Relaxed structures: Cd2ZnCl6

Biaxial strain was applied to Cd2ZnCl6 in the (010) plane. Positive strain is tensile. Indices refer to the conventional cell of the ordered crystal (C2/m). On the hexagonal axes of the simpler crystal in which Zn and Cd aren't told apart, (010) is of the type {11-20}. The atoms and the rest of the lattice relaxed, so that the only stress is the imposed one.

Cd2ZnCl6 (C2/m), -0.8% biaxial strain in the (010) plane, relaxed in PBE+D3(BJ) (Quantum ESPRESSO):
{"group": "C2/m", "cell": {"a": 11.804, "b": 3.769, "c": 10.359, "beta": 112.92}, "sites": [["Cd", "4i", 0.1663, 0, 0.3277], ["Cl", "4i", 0.0038, 0.5, 0.7654], ["Cl", "4i", 0.1547, 0, 0.0702], ["Cl", "4i", 0.1641, 0, 0.5828], ["Zn", "2b", 0, 0.5, 0]]}

Cd2ZnCl6 (C2/m), +0.8% biaxial strain in the (010) plane, relaxed in PBE+D3(BJ) (Quantum ESPRESSO):
{"group": "C2/m", "cell": {"a": 11.995, "b": 3.73, "c": 10.526, "beta": 112.92}, "sites": [["Cd", "4i", 0.1662, 0, 0.3277], ["Cl", "4i", 0.0023, 0.5, 0.766], ["Cl", "4i", 0.1529, 0, 0.0709], ["Cl", "4i", 0.1657, 0, 0.5818], ["Zn", "2b", 0, 0.5, 0]]}

Cd2ZnCl6 (C2/m), +1.6% biaxial strain in the (010) plane, relaxed in PBE+D3(BJ) (Quantum ESPRESSO):
{"group": "C2/m", "cell": {"a": 12.09, "b": 3.717, "c": 10.61, "beta": 112.92}, "sites": [["Cd", "4i", 0.1662, 0, 0.3276], ["Cl", "4i", 0.0013, 0.5, 0.7661], ["Cl", "4i", 0.1519, 0, 0.0711], ["Cl", "4i", 0.1667, 0, 0.5814], ["Zn", "2b", 0, 0.5, 0]]}

Cd2ZnCl6 (C2/m), +1.6% biaxial strain in the (010) plane, other dimensions held, relaxed in PBE+D3(BJ) (Quantum ESPRESSO):
{"group": "C2/m", "cell": {"a": 12.09, "b": 3.75, "c": 10.61, "beta": 112.92}, "sites": [["Cd", "4i", 0.1666, 0, 0.3273], ["Cl", "4i", 0.0004, 0.5, 0.7663], ["Cl", "4i", 0.1516, 0, 0.0709], ["Cl", "4i", 0.1673, 0, 0.5813], ["Zn", "2b", 0, 0.5, 0]]}
